Relaxed structures: KLaS2

Hydrostatic pressure was applied to KLaS2. The atoms and the lattice relaxed at each pressure.

KLaS2 (R-3m), at 1.5 GPa, relaxed in PBEsol (VASP):
{"group": "R-3m", "cell": {"a": 4.205, "c": 21.33}, "sites": [["K", "3b", 0, 0, 0.5], ["La", "3a", 0, 0, 0], ["S", "6c", 0, 0, 0.2624]]}

KLaS2 (R-3m), at 3 GPa, relaxed in PBEsol (VASP):
{"group": "R-3m", "cell": {"a": 4.173, "c": 21.013}, "sites": [["K", "3b", 0, 0, 0.5], ["La", "3a", 0, 0, 0], ["S", "6c", 0, 0, 0.2614]]}

KLaS2 (R-3m), at 4.5 GPa, relaxed in PBEsol (VASP):
{"group": "R-3m", "cell": {"a": 4.145, "c": 20.735}, "sites": [["K", "3b", 0, 0, 0.5], ["La", "3a", 0, 0, 0], ["S", "6c", 0, 0, 0.2605]]}
